Relaxed structures: AgCuZnGeTe4

In AgCuZnGeTe4, one Zn atom in 5 was replaced by Ga or Cd. All runs used one cell of 40 atoms, in which the atoms and the lattice relaxed.

Ga substituting for Zn in AgCuZnGeTe4 (I-4), 1 in 5, relaxed in r2SCAN:
{"group": "I-4", "cell": {"a": 13.763, "c": 12.275}, "sites": [["Ag", "2b", 0, 0, 0.5], ["Ag", "8g", 0.0988, 0.701, 0.9999], ["Cu", "2a", 0, 0, 0], ["Cu", "8g", 0.1006, 0.6987, 0.4993], ["Ga", "2d", 0, 0.5, 0.75], ["Ge", "2c", 0, 0.5, 0.25], ["Ge", "8g", 0.1011, 0.1981, 0.7521], ["Te", "8g", 0.0426, 0.3469, 0.6229], ["Te", "8g", 0.0472, 0.8584, 0.876], ["Te", "8g", 0.053, 0.8419, 0.3776], ["Te", "8g", 0.0571, 0.3532, 0.1247], ["Te", "8g", 0.2422, 0.7473, 0.6222], ["Zn", "8g", 0.0999, 0.2002, 0.2511]]}

Ga substituting for Zn in AgCuZnGeTe4 (I-4), 1 in 5, relaxed in PBEsol:
{"group": "I-4", "cell": {"a": 13.688, "c": 12.088}, "sites": [["Ag", "2b", 0, 0, 0.5], ["Ag", "8g", 0.0988, 0.7009, 0.9998], ["Cu", "2a", 0, 0, 0], ["Cu", "8g", 0.1005, 0.6989, 0.4995], ["Ga", "2d", 0, 0.5, 0.75], ["Ge", "2c", 0, 0.5, 0.25], ["Ge", "8g", 0.1012, 0.1978, 0.7521], ["Te", "8g", 0.043, 0.3468, 0.6209], ["Te", "8g", 0.0482, 0.8584, 0.8777], ["Te", "8g", 0.0517, 0.842, 0.3792], ["Te", "8g", 0.0572, 0.3523, 0.1228], ["Te", "8g", 0.2424, 0.7483, 0.6206], ["Zn", "8g", 0.1, 0.2003, 0.2508]]}

Cd substituting for Zn in AgCuZnGeTe4 (I-4), 1 in 5, relaxed in r2SCAN:
{"group": "I-4", "cell": {"a": 13.783, "c": 12.283}, "sites": [["Ag", "2b", 0, 0, 0.5], ["Ag", "8g", 0.0994, 0.7018, 0.0024], ["Cd", "2d", 0, 0.5, 0.75], ["Cu", "2a", 0, 0, 0], ["Cu", "8g", 0.1015, 0.702, 0.4986], ["Ge", "2c", 0, 0.5, 0.25], ["Ge", "8g", 0.0993, 0.1964, 0.7498], ["Te", "8g", 0.0456, 0.3367, 0.6174], ["Te", "8g", 0.0466, 0.8576, 0.8768], ["Te", "8g", 0.0516, 0.8426, 0.375], ["Te", "8g", 0.0579, 0.3551, 0.1232], ["Te", "8g", 0.2432, 0.744, 0.6251], ["Zn", "8g", 0.1017, 0.2012, 0.2491]]}

Cd substituting for Zn in AgCuZnGeTe4 (I-4), 1 in 5, relaxed in PBEsol:
{"group": "I-4", "cell": {"a": 13.701, "c": 12.1}, "sites": [["Ag", "2b", 0, 0, 0.5], ["Ag", "8g", 0.0995, 0.7017, 0.0026], ["Cd", "2d", 0, 0.5, 0.75], ["Cu", "2a", 0, 0, 0], ["Cu", "8g", 0.1017, 0.7021, 0.4985], ["Ge", "2c", 0, 0.5, 0.25], ["Ge", "8g", 0.0991, 0.1968, 0.7499], ["Te", "8g", 0.0454, 0.3383, 0.6154], ["Te", "8g", 0.0478, 0.8575, 0.8787], ["Te", "8g", 0.0508, 0.8428, 0.3767], ["Te", "8g", 0.058, 0.3538, 0.1216], ["Te", "8g", 0.243, 0.7454, 0.6235], ["Zn", "8g", 0.1015, 0.2011, 0.2491]]}
